Relaxed structures: SrAg4CdO4

One point defect at a time was put into SrAg4CdO4: O vacancy (4-fold site); Ag vacancy (site 1 of 2); Ag vacancy (site 2 of 2). The perfect cell has 30 atoms. Its lattice was held, and the atoms relaxed.

A neutral O vacancy (4-fold site) in SrAg4CdO4 (C2), 30-atom cell, relaxed in PBE:
29
Lattice="-6.5451 -0.0563 0 0 0 -9.1651 -2.7368 -9.5246 4.5825" pbc="T T T"
Ag -5.11 -0.146 -7.18
Ag -1.619 -0.133 -6.956
O -1.146 -1.457 -5.396
O -5.074 -5.032 -5.254
Cd -6.359 -3.252 -5.043
Ag -2.979 -8.072 -4.754
Ag -3.106 -1.658 -4.656
Ag -3.133 -4.726 -4.513
O -4.864 -8.343 -3.906
Sr -6.426 -6.524 -3.753
O -5.013 -1.856 -3.842
O -7.76 -4.495 -3.74
Ag -4.592 -3.078 -2.184
Ag -1.541 -3.086 -2.172
O -8.002 -8.022 -1.092
Cd -2.812 -6.258 -0.654
O -4.123 -4.475 -0.666
O -1.888 -1.794 -0.568
Cd -3.56 -0.281 -0.394
Ag -6.078 -7.811 -0.243
Ag -6.241 -1.572 -0.051
Ag -6.083 -4.753 0.017
O -4.192 -7.554 0.631
Sr -9.17 -9.442 0.657
O -1.462 -5.034 0.745
Sr -2.931 -3.236 1.055
Ag -7.721 -6.527 2.211
Ag -4.626 -6.309 2.277
O -7.544 -7.952 3.696

A neutral Ag vacancy (site 1 of 2) in SrAg4CdO4 (C2), 30-atom cell, spin-polarized, relaxed in PBE:
29
Lattice="-6.5451 -0.0563 0 0 0 -9.1651 -2.7368 -9.5246 4.5825" pbc="T T T"
O -4.711 -1.412 -8.333
Ag -1.637 -0.045 -6.727
O -5.072 -4.915 -5.408
O -0.991 -1.254 -5.146
Cd -6.322 -3.131 -5.036
Ag -3.132 -4.627 -4.665
Ag -2.958 -1.572 -4.5
Sr -6.516 -6.584 -4.158
O -7.755 -4.52 -3.874
O -4.903 -1.854 -3.802
O -5.164 -8.389 -3.576
Ag -7.778 -9.518 -2.276
Ag -4.561 -3.259 -2.309
Ag -1.553 -3.144 -2.283
O -7.999 -8.087 -0.783
O -4.202 -4.633 -0.788
Cd -2.853 -6.349 -0.658
O -1.968 -1.818 -0.708
Cd -3.367 -0.125 -0.595
Ag -6.179 -4.838 -0.154
Ag -5.994 -7.88 -0.146
Ag -6.62 -1.603 0.098
O -4.114 -7.624 0.741
O -1.529 -4.974 0.651
Sr -3.143 -3.223 0.945
Sr -8.965 -9.391 1.198
Ag -7.604 -6.556 1.975
Ag -4.633 -6.219 2.184
O -7.507 -8.198 3.211

A neutral Ag vacancy (site 2 of 2) in SrAg4CdO4 (C2), 30-atom cell, relaxed in PBE:
29
Lattice="-6.5451 -0.0563 0 0 0 -9.1651 -2.7368 -9.5246 4.5825" pbc="T T T"
O -4.726 -1.433 -8.34
Ag -1.647 -0.203 -7.017
O -1.13 -1.539 -5.496
O -5.152 -5.186 -5.219
Cd -6.387 -3.367 -5.03
Ag -3.01 -8.162 -4.758
Ag -3.038 -1.758 -4.639
Ag -3.215 -4.842 -4.507
O -4.883 -8.355 -3.895
O -4.992 -1.892 -3.907
O -7.829 -4.582 -3.764
Sr -6.607 -6.688 -3.496
Ag -1.607 -3.162 -2.218
Ag -4.627 -3.14 -2.245
O -7.724 -7.575 -1.283
O -4.178 -4.468 -0.662
O -1.965 -1.823 -0.666
Cd -2.67 -6.072 -0.608
Cd -3.514 -0.203 -0.53
Ag -5.887 -7.6 -0.257
Ag -6.561 -1.645 0.03
Sr -8.892 -9.375 0.061
Ag -6.102 -4.692 0.13
O -3.979 -7.575 0.618
O -1.443 -4.894 0.956
Sr -3.098 -3.127 1.123
Ag -7.73 -6.496 2.317
Ag -4.577 -6.402 2.292
O -7.588 -7.986 3.758
